Relaxed structures: La2Zr2O7

Biaxial strain was applied to La2Zr2O7 in the (111) plane. Positive strain is tensile. The atoms and the rest of the lattice relaxed, so that the only stress is the imposed one.

La2Zr2O7 (Fd-3m), relaxed in r2SCAN+SOC:
{"group": "Fd-3m", "origin": 2, "cell": {"a": 10.814}, "sites": [["La", "16d", 0, 0, 0.5], ["O", "8b", 0.125, 0.125, 0.625], ["O", "48f", 0.0816, 0.375, 0.375], ["Zr", "16c", 0, 0, 0]]}

La2Zr2O7 (Fd-3m), -1.2% biaxial strain in the (111) plane, relaxed in HSE06:
{"group": "R-3m", "cell": {"a": 7.533, "c": 18.841}, "sites": [["La", "3b", 0, 0, 0.5], ["La", "9e", 0, 0.5, 0], ["O", "6c", 0, 0, 0.3759], ["O", "18h", 0.0569, 0.5284, 0.8608], ["O", "18h", 0.0574, 0.5287, 0.6102], ["Zr", "3a", 0, 0, 0], ["Zr", "9d", 0, 0.5, 0.5]]}

La2Zr2O7 (Fd-3m), -1.2% biaxial strain in the (111) plane, relaxed in PBEsol:
{"group": "R-3m", "cell": {"a": 7.501, "c": 18.768}, "sites": [["La", "3a", 0, 0, 0], ["La", "9d", 0, 0.5, 0.5], ["O", "6c", 0, 0, 0.1241], ["O", "18h", 0.0548, 0.5274, 0.3615], ["O", "18h", 0.0557, 0.5278, 0.1106], ["Zr", "3b", 0, 0, 0.5], ["Zr", "9e", 0, 0.5, 0]]}

La2Zr2O7 (Fd-3m), -1.2% biaxial strain in the (111) plane, relaxed in r2SCAN:
{"group": "R-3m", "cell": {"a": 7.555, "c": 18.897}, "sites": [["La", "3a", 0, 0, 0], ["La", "9d", 0, 0.5, 0.5], ["O", "6c", 0, 0, 0.1241], ["O", "18h", 0.0566, 0.5283, 0.361], ["O", "18h", 0.0573, 0.5286, 0.1102], ["Zr", "3b", 0, 0, 0.5], ["Zr", "9e", 0, 0.5, 0]]}

La2Zr2O7 (Fd-3m), -1.2% biaxial strain in the (111) plane, relaxed in r2SCAN+SOC:
{"group": "R-3m", "cell": {"a": 7.555, "c": 18.897}, "sites": [["La", "3b", 0, 0, 0.5], ["La", "9e", 0, 0.5, 0], ["O", "6c", 0, 0, 0.3759], ["O", "18h", 0.0566, 0.5283, 0.861], ["O", "18h", 0.0573, 0.5286, 0.6102], ["Zr", "3a", 0, 0, 0], ["Zr", "9d", 0, 0.5, 0.5]]}

La2Zr2O7 (Fd-3m), +1.2% biaxial strain in the (111) plane, relaxed in HSE06:
{"group": "R-3m", "cell": {"a": 7.716, "c": 18.517}, "sites": [["La", "3b", 0, 0, 0.5], ["La", "9e", 0, 0.5, 0], ["O", "6c", 0, 0, 0.3742], ["O", "18h", 0.059, 0.5295, 0.6107], ["O", "18h", 0.0594, 0.5297, 0.8602], ["Zr", "3a", 0, 0, 0], ["Zr", "9d", 0, 0.5, 0.5]]}

La2Zr2O7 (Fd-3m), +1.2% biaxial strain in the (111) plane, relaxed in PBEsol:
{"group": "R-3m", "cell": {"a": 7.684, "c": 18.434}, "sites": [["La", "3b", 0, 0, 0.5], ["La", "9e", 0, 0.5, 0], ["O", "6c", 0, 0, 0.3742], ["O", "18h", 0.0569, 0.5284, 0.6113], ["O", "18h", 0.0576, 0.5288, 0.8606], ["Zr", "3a", 0, 0, 0], ["Zr", "9d", 0, 0.5, 0.5]]}

La2Zr2O7 (Fd-3m), +1.2% biaxial strain in the (111) plane, relaxed in r2SCAN:
{"group": "R-3m", "cell": {"a": 7.739, "c": 18.568}, "sites": [["La", "3b", 0, 0, 0.5], ["La", "9e", 0, 0.5, 0], ["O", "6c", 0, 0, 0.3742], ["O", "18h", 0.0586, 0.5293, 0.6109], ["O", "18h", 0.0592, 0.5296, 0.8602], ["Zr", "3a", 0, 0, 0], ["Zr", "9d", 0, 0.5, 0.5]]}

La2Zr2O7 (Fd-3m), +1.2% biaxial strain in the (111) plane, relaxed in r2SCAN+SOC:
{"group": "R-3m", "cell": {"a": 7.738, "c": 18.568}, "sites": [["La", "3b", 0, 0, 0.5], ["La", "9e", 0, 0.5, 0], ["O", "6c", 0, 0, 0.3742], ["O", "18h", 0.0586, 0.5293, 0.6109], ["O", "18h", 0.0592, 0.5296, 0.8602], ["Zr", "3a", 0, 0, 0], ["Zr", "9d", 0, 0.5, 0.5]]}

La2Zr2O7 (Fd-3m), +2.4% biaxial strain in the (111) plane, relaxed in HSE06:
{"group": "R-3m", "cell": {"a": 7.808, "c": 18.363}, "sites": [["La", "3b", 0, 0, 0.5], ["La", "9e", 0, 0.5, 0], ["O", "6c", 0, 0, 0.3735], ["O", "18h", 0.06, 0.53, 0.611], ["O", "18h", 0.0607, 0.5304, 0.8601], ["Zr", "3a", 0, 0, 0], ["Zr", "9d", 0, 0.5, 0.5]]}

La2Zr2O7 (Fd-3m), +2.4% biaxial strain in the (111) plane, relaxed in PBEsol:
{"group": "R-3m", "cell": {"a": 7.775, "c": 18.277}, "sites": [["La", "3b", 0, 0, 0.5], ["La", "9e", 0, 0.5, 0], ["O", "6c", 0, 0, 0.3734], ["O", "18h", 0.0576, 0.5288, 0.6117], ["O", "18h", 0.0591, 0.5295, 0.8603], ["Zr", "3a", 0, 0, 0], ["Zr", "9d", 0, 0.5, 0.5]]}

La2Zr2O7 (Fd-3m), +2.4% biaxial strain in the (111) plane, relaxed in r2SCAN:
{"group": "R-3m", "cell": {"a": 7.83, "c": 18.411}, "sites": [["La", "3b", 0, 0, 0.5], ["La", "9e", 0, 0.5, 0], ["O", "6c", 0, 0, 0.3734], ["O", "18h", 0.0595, 0.5297, 0.6112], ["O", "18h", 0.0605, 0.5303, 0.8601], ["Zr", "3a", 0, 0, 0], ["Zr", "9d", 0, 0.5, 0.5]]}

La2Zr2O7 (Fd-3m), +2.4% biaxial strain in the (111) plane, relaxed in r2SCAN+SOC:
{"group": "R-3m", "cell": {"a": 7.83, "c": 18.411}, "sites": [["La", "3b", 0, 0, 0.5], ["La", "9e", 0, 0.5, 0], ["O", "6c", 0, 0, 0.3734], ["O", "18h", 0.0595, 0.5297, 0.6112], ["O", "18h", 0.0605, 0.5303, 0.8601], ["Zr", "3a", 0, 0, 0], ["Zr", "9d", 0, 0.5, 0.5]]}

La2Zr2O7 (Fd-3m), +2.4% biaxial strain in the (111) plane, other dimensions held, relaxed in HSE06:
{"group": "R-3m", "cell": {"a": 7.808, "c": 18.677}, "sites": [["La", "3b", 0, 0, 0.5], ["La", "9e", 0, 0.5, 0], ["O", "6c", 0, 0, 0.3742], ["O", "18h", 0.0609, 0.5304, 0.6103], ["O", "18h", 0.0609, 0.5305, 0.8601], ["Zr", "3a", 0, 0, 0], ["Zr", "9d", 0, 0.5, 0.5]]}

La2Zr2O7 (Fd-3m), +2.4% biaxial strain in the (111) plane, other dimensions held, relaxed in PBEsol:
{"group": "R-3m", "cell": {"a": 7.775, "c": 18.598}, "sites": [["La", "3b", 0, 0, 0.5], ["La", "9e", 0, 0.5, 0], ["O", "6c", 0, 0, 0.3741], ["O", "18h", 0.0588, 0.5294, 0.6109], ["O", "18h", 0.0592, 0.5296, 0.8604], ["Zr", "3a", 0, 0, 0], ["Zr", "9d", 0, 0.5, 0.5]]}

La2Zr2O7 (Fd-3m), +2.4% biaxial strain in the (111) plane, other dimensions held, relaxed in r2SCAN:
{"group": "R-3m", "cell": {"a": 7.83, "c": 18.731}, "sites": [["La", "3b", 0, 0, 0.5], ["La", "9e", 0, 0.5, 0], ["O", "6c", 0, 0, 0.3742], ["O", "18h", 0.0605, 0.5302, 0.6104], ["O", "18h", 0.0607, 0.5303, 0.8601], ["Zr", "3a", 0, 0, 0], ["Zr", "9d", 0, 0.5, 0.5]]}

La2Zr2O7 (Fd-3m), +2.4% biaxial strain in the (111) plane, other dimensions held, relaxed in r2SCAN+SOC:
{"group": "R-3m", "cell": {"a": 7.83, "c": 18.73}, "sites": [["La", "3b", 0, 0, 0.5], ["La", "9e", 0, 0.5, 0], ["O", "6c", 0, 0, 0.3742], ["O", "18h", 0.0604, 0.5302, 0.6104], ["O", "18h", 0.0607, 0.5303, 0.8601], ["Zr", "3a", 0, 0, 0], ["Zr", "9d", 0, 0.5, 0.5]]}
